Relaxed structures: TiMnO3

Biaxial strain was applied to TiMnO3 in the (0001) plane. Positive strain is tensile. The atoms and the rest of the lattice relaxed, so that the only stress is the imposed one.

TiMnO3 (R3c), -0.8% biaxial strain in the (0001) plane, spin-polarized, relaxed in r2SCAN (VASP):
{"group": "R3c", "cell": {"a": 5.134, "c": 13.915}, "sites": [["Mn", "6a", 0, 0, 0.4923], ["O", "18b", 0.0515, 0.3433, 0.2735], ["Ti", "6a", 0, 0, 0.2101]]}

TiMnO3 (R3c), -0.8% biaxial strain in the (0001) plane, spin-polarized, relaxed in PBEsol (GPAW):
{"group": "R3c", "cell": {"a": 5.077, "c": 13.947}, "sites": [["Mn", "6a", 0, 0, 0.0038], ["O", "18b", 0.0121, 0.3772, 0.0605], ["Ti", "6a", 0, 0, 0.2917]]}

TiMnO3 (R3c), -1.6% biaxial strain in the (0001) plane, spin-polarized, relaxed in r2SCAN (VASP):
{"group": "R3c", "cell": {"a": 5.093, "c": 14.022}, "sites": [["Mn", "6a", 0, 0, 0.0067], ["O", "18b", 0.0104, 0.3838, 0.06], ["Ti", "6a", 0, 0, 0.2903]]}

TiMnO3 (R3c), -1.6% biaxial strain in the (0001) plane, spin-polarized, relaxed in PBEsol (GPAW):
{"group": "R3c", "cell": {"a": 5.036, "c": 14.063}, "sites": [["Mn", "6a", 0, 0, 0.4975], ["O", "18b", 0.0419, 0.3458, 0.2726], ["Ti", "6a", 0, 0, 0.2076]]}

TiMnO3 (R3c), -2.4% biaxial strain in the (0001) plane, spin-polarized, relaxed in r2SCAN (VASP):
{"group": "R3c", "cell": {"a": 5.051, "c": 14.139}, "sites": [["Mn", "6a", 0, 0, 0.0053], ["O", "18b", 0.0106, 0.3822, 0.0603], ["Ti", "6a", 0, 0, 0.2909]]}

TiMnO3 (R3c), -2.4% biaxial strain in the (0001) plane, spin-polarized, relaxed in PBEsol (GPAW):
{"group": "R3c", "cell": {"a": 4.995, "c": 14.173}, "sites": [["Mn", "6a", 0, 0, 0.4989], ["O", "18b", 0.0398, 0.3461, 0.2724], ["Ti", "6a", 0, 0, 0.2069]]}

TiMnO3 (R3c), -2.4% biaxial strain in the (0001) plane, other dimensions held, spin-polarized, relaxed in r2SCAN (VASP):
{"group": "R3c", "cell": {"a": 5.051, "c": 13.809}, "sites": [["Mn", "6a", 0, 0, 0.0074], ["O", "18b", 0.0116, 0.3834, 0.0595], ["Ti", "6a", 0, 0, 0.2912]]}

TiMnO3 (R3c), -2.4% biaxial strain in the (0001) plane, other dimensions held, spin-polarized, relaxed in PBEsol (GPAW):
{"group": "R3c", "cell": {"a": 4.995, "c": 13.842}, "sites": [["Mn", "6a", 0, 0, 0.4978], ["O", "18b", 0.0398, 0.347, 0.2728], ["Ti", "6a", 0, 0, 0.2067]]}
